Relaxed structures: TiSiO4

Films of TiSiO4 with (010) faces were cut to different thicknesses. Each has the bulk's composition, and bare surfaces. Indices refer to the conventional cell of the ordered crystal (Cmmm). The in-plane lattice was held at the bulk's, and all atoms relaxed.

TiSiO4 (Cmmm), relaxed in PBEsol+U (Quantum ESPRESSO):
{"group": "Cmmm", "cell": {"a": 6.225, "b": 6.307, "c": 2.813}, "sites": [["O", "4h", 0.2112, 0.5, 0.5], ["O", "4i", 0, 0.1825, 0], ["Si", "2d", 0, 0, 0.5], ["Ti", "2b", 0, 0.5, 0]]}

TiSiO4 (Cmmm), relaxed in vdW-DF-cx (SIESTA):
{"group": "Cmmm", "cell": {"a": 6.245, "b": 6.31, "c": 2.809}, "sites": [["O", "4h", 0.2091, 0.5, 0.5], ["O", "4i", 0, 0.1845, 0], ["Si", "2d", 0, 0, 0.5], ["Ti", "2b", 0, 0.5, 0]]}

The (010) surface of TiSiO4 (Cmmm), 6.3 Å film, relaxed in r2SCAN (VASP):
12
Lattice="6.2227 0 0 0 2.7936 0 0 0 18.4554" pbc="T T F"
O 1.556 0 6.385
Si 1.556 1.397 7.318
O 3.394 1.397 7.536
O 5.94 1.397 7.536
Ti 4.667 0 7.921
O 1.556 0 8.731
O 4.667 0 9.724
Ti 1.556 0 10.535
O 0.283 1.397 10.92
O 2.828 1.397 10.92
Si 4.667 1.397 11.138
O 4.667 0 12.071

The (010) surface of TiSiO4 (Cmmm), 6.3 Å film, relaxed in PBEsol (GPAW):
12
Lattice="6.2524 0 0 0 2.7928 0 0 0 18.4554" pbc="T T F"
O 1.563 0 6.365
Si 1.563 1.396 7.325
O 3.42 1.396 7.536
O 5.958 1.396 7.536
Ti 4.689 0 7.921
O 1.563 0 8.726
O 4.689 0 9.729
Ti 1.563 0 10.534
O 0.294 1.396 10.919
O 2.832 1.396 10.919
Si 4.689 1.396 11.13
O 4.689 0 12.091

The (010) surface of TiSiO4 (Cmmm), 6.3 Å film, relaxed in vdW-DF-cx (SIESTA):
12
Lattice="6.2455 0 0 0 2.8091 0 0 0 18.4554" pbc="T T F"
O 1.561 0 6.352
Si 1.561 1.405 7.319
O 3.419 1.405 7.539
O 5.949 1.405 7.539
Ti 4.684 0 7.916
O 1.561 0 8.733
O 4.684 0 9.722
Ti 1.561 0 10.539
O 0.296 1.405 10.917
O 2.827 1.405 10.917
Si 4.684 1.405 11.136
O 4.684 0 12.103

The (010) surface of TiSiO4 (Cmmm), 9.4 Å film, relaxed in r2SCAN (VASP):
18
Lattice="6.2227 0 0 0 2.7936 0 0 0 21.6025" pbc="T T F"
O 1.556 0 6.494
Si 1.556 1.397 7.474
O 3.417 1.397 7.523
O 5.917 1.397 7.523
Ti 4.667 0 7.793
O 1.556 0 8.815
O 4.667 0 9.657
Ti 1.556 0 10.801
O 0.203 1.397 10.801
O 2.909 1.397 10.801
Si 4.667 1.397 10.801
O 4.667 0 11.946
O 1.556 0 12.788
Ti 4.667 0 13.81
Si 1.556 1.397 14.128
O 3.417 1.397 14.08
O 5.917 1.397 14.08
O 1.556 0 15.109

The (010) surface of TiSiO4 (Cmmm), 9.4 Å film, relaxed in PBEsol (GPAW):
18
Lattice="6.2524 0 0 0 2.7928 0 0 0 21.6025" pbc="T T F"
O 1.563 0 6.471
Si 1.563 1.396 7.475
O 3.439 1.396 7.512
O 5.939 1.396 7.512
Ti 4.689 0 7.786
O 1.563 0 8.813
O 4.689 0 9.649
Ti 1.563 0 10.801
O 0.213 1.396 10.801
O 2.913 1.396 10.801
Si 4.689 1.396 10.801
O 4.689 0 11.954
O 1.563 0 12.789
Ti 4.689 0 13.817
Si 1.563 1.396 14.127
O 3.439 1.396 14.091
O 5.939 1.396 14.091
O 1.563 0 15.131

The (010) surface of TiSiO4 (Cmmm), 9.4 Å film, relaxed in vdW-DF-cx (SIESTA):
18
Lattice="6.2455 0 0 0 2.8091 0 0 0 21.6025" pbc="T T F"
O 1.561 0 6.46
Si 1.561 1.405 7.473
O 3.438 1.405 7.521
O 5.93 1.405 7.521
Ti 4.684 0 7.781
O 1.561 0 8.821
O 4.684 0 9.644
Ti 1.561 0 10.801
O 0.216 1.405 10.801
O 2.906 1.405 10.801
Si 4.684 1.405 10.801
O 4.684 0 11.959
O 1.561 0 12.782
Ti 4.684 0 13.821
Si 1.561 1.405 14.129
O 3.438 1.405 14.082
O 5.93 1.405 14.082
O 1.561 0 15.142

The (010) surface of TiSiO4 (Cmmm), 12.6 Å film, relaxed in r2SCAN (VASP):
24
Lattice="6.2227 0 0 0 2.7936 0 0 0 24.7497" pbc="T T F"
O 1.556 0 6.402
Si 1.556 1.397 7.358
O 3.409 1.397 7.501
O 5.925 1.397 7.501
Ti 4.667 0 7.841
O 1.556 0 8.732
O 4.667 0 9.675
Ti 1.556 0 10.61
O 0.233 1.397 10.775
O 2.878 1.397 10.775
Si 4.667 1.397 10.931
O 4.667 0 11.987
O 1.556 0 12.762
Si 1.556 1.397 13.819
O 3.344 1.397 13.974
O 5.99 1.397 13.974
Ti 4.667 0 14.14
O 1.556 0 15.075
O 4.667 0 16.018
Ti 1.556 0 16.909
O 0.297 1.397 17.249
O 2.814 1.397 17.249
Si 4.667 1.397 17.392
O 4.667 0 18.348

The (010) surface of TiSiO4 (Cmmm), 12.6 Å film, relaxed in PBEsol (GPAW):
24
Lattice="6.2524 0 0 0 2.7928 0 0 0 24.7497" pbc="T T F"
O 1.563 0 6.376
Si 1.563 1.396 7.358
O 3.433 1.396 7.494
O 5.946 1.396 7.494
Ti 4.689 0 7.835
O 1.563 0 8.725
O 4.689 0 9.671
Ti 1.563 0 10.606
O 0.243 1.396 10.771
O 2.883 1.396 10.771
Si 4.689 1.396 10.927
O 4.689 0 11.999
O 1.563 0 12.751
Si 1.563 1.396 13.823
O 3.369 1.396 13.979
O 6.01 1.396 13.979
Ti 4.689 0 14.144
O 1.563 0 15.078
O 4.689 0 16.025
Ti 1.563 0 16.915
O 0.306 1.396 17.256
O 2.82 1.396 17.256
Si 4.689 1.396 17.392
O 4.689 0 18.374

The (010) surface of TiSiO4 (Cmmm), 12.6 Å film, relaxed in vdW-DF-cx (SIESTA):
24
Lattice="6.2455 0 0 0 2.8091 0 0 0 24.7497" pbc="T T F"
O 1.561 0 6.366
Si 1.561 1.405 7.355
O 3.432 1.405 7.502
O 5.936 1.405 7.502
Ti 4.684 0 7.834
O 1.561 0 8.732
O 4.684 0 9.669
Ti 1.561 0 10.611
O 0.246 1.405 10.774
O 2.877 1.405 10.774
Si 4.684 1.405 10.933
O 4.684 0 12.009
O 1.561 0 12.741
Si 1.561 1.405 13.817
O 3.369 1.405 13.975
O 6 1.405 13.975
Ti 4.684 0 14.139
O 1.561 0 15.081
O 4.684 0 16.017
Ti 1.561 0 16.916
O 0.309 1.405 17.248
O 2.813 1.405 17.248
Si 4.684 1.405 17.394
O 4.684 0 18.384

The (010) surface of TiSiO4 (Cmmm), 15.7 Å film, relaxed in r2SCAN (VASP):
30
Lattice="6.2227 0 0 0 2.7936 0 0 0 27.8968" pbc="T T F"
O 1.556 0 6.451
Si 1.556 1.397 7.417
O 3.412 1.397 7.513
O 5.922 1.397 7.513
Ti 4.667 0 7.818
O 1.556 0 8.778
O 4.667 0 9.662
Ti 1.556 0 10.699
O 0.221 1.397 10.785
O 2.89 1.397 10.785
Si 4.667 1.397 10.869
O 4.667 0 11.954
O 1.556 0 12.79
Ti 4.667 0 13.948
Si 1.556 1.397 13.948
O 3.369 1.397 13.948
O 5.965 1.397 13.948
O 1.556 0 15.107
O 4.667 0 15.942
Si 4.667 1.397 17.028
O 0.221 1.397 17.112
O 2.89 1.397 17.112
Ti 1.556 0 17.198
O 4.667 0 18.235
O 1.556 0 19.119
Ti 4.667 0 20.079
O 3.412 1.397 20.384
O 5.922 1.397 20.384
Si 1.556 1.397 20.48
O 1.556 0 21.446

The (010) surface of TiSiO4 (Cmmm), 15.7 Å film, relaxed in PBEsol (GPAW):
30
Lattice="6.2524 0 0 0 2.7928 0 0 0 27.8968" pbc="T T F"
O 1.563 0 6.42
Si 1.563 1.396 7.41
O 3.435 1.396 7.497
O 5.944 1.396 7.497
Ti 4.689 0 7.804
O 1.563 0 8.768
O 4.689 0 9.649
Ti 1.563 0 10.691
O 0.231 1.396 10.776
O 2.895 1.396 10.776
Si 4.689 1.396 10.859
O 4.689 0 11.956
O 1.563 0 12.781
Ti 4.689 0 13.948
Si 1.563 1.396 13.948
O 3.392 1.396 13.948
O 5.987 1.396 13.948
O 1.563 0 15.116
O 4.689 0 15.94
Si 4.689 1.396 17.038
O 0.231 1.396 17.121
O 2.895 1.396 17.121
Ti 1.563 0 17.206
O 4.689 0 18.248
O 1.563 0 19.129
Ti 4.689 0 20.092
O 3.435 1.396 20.4
O 5.944 1.396 20.4
Si 1.563 1.396 20.487
O 1.563 0 21.477

The (010) surface of TiSiO4 (Cmmm), 15.7 Å film, relaxed in PBEsol+U (Quantum ESPRESSO):
30
Lattice="6.2249 0 0 0 2.813 0 0 0 27.8968" pbc="T T F"
O 1.556 0 6.437
Si 1.556 1.407 7.413
O 3.412 1.407 7.497
O 5.926 1.407 7.497
Ti 4.669 0 7.798
O 1.556 0 8.767
O 4.669 0 9.656
Ti 1.556 0 10.7
O 0.22 1.407 10.779
O 2.893 1.407 10.779
Si 4.669 1.407 10.858
O 4.669 0 11.95
O 1.556 0 12.788
Ti 4.669 0 13.948
Si 1.556 1.407 13.948
O 3.367 1.407 13.948
O 5.97 1.407 13.948
O 1.556 0 15.108
O 4.669 0 15.947
Si 4.669 1.407 17.039
O 0.22 1.407 17.118
O 2.893 1.407 17.118
Ti 1.556 0 17.197
O 4.669 0 18.241
O 1.556 0 19.13
Ti 4.669 0 20.098
O 3.412 1.407 20.4
O 5.926 1.407 20.4
Si 1.556 1.407 20.484
O 1.556 0 21.46

The (010) surface of TiSiO4 (Cmmm), 15.7 Å film, relaxed in vdW-DF-cx (SIESTA):
30
Lattice="6.2455 0 0 0 2.8091 0 0 0 27.8968" pbc="T T F"
O 1.561 0 6.41
Si 1.561 1.405 7.409
O 3.434 1.405 7.505
O 5.934 1.405 7.505
Ti 4.684 0 7.801
O 1.561 0 8.775
O 4.684 0 9.645
Ti 1.561 0 10.695
O 0.235 1.405 10.779
O 2.888 1.405 10.779
Si 4.684 1.405 10.861
O 4.684 0 11.962
O 1.561 0 12.774
Ti 4.684 0 13.948
Si 1.561 1.405 13.948
O 3.392 1.405 13.948
O 5.976 1.405 13.948
O 1.561 0 15.123
O 4.684 0 15.934
Si 4.684 1.405 17.036
O 0.235 1.405 17.118
O 2.888 1.405 17.118
Ti 1.561 0 17.201
O 4.684 0 18.252
O 1.561 0 19.122
Ti 4.684 0 20.096
O 3.434 1.405 20.392
O 5.934 1.405 20.392
Si 1.561 1.405 20.488
O 1.561 0 21.487
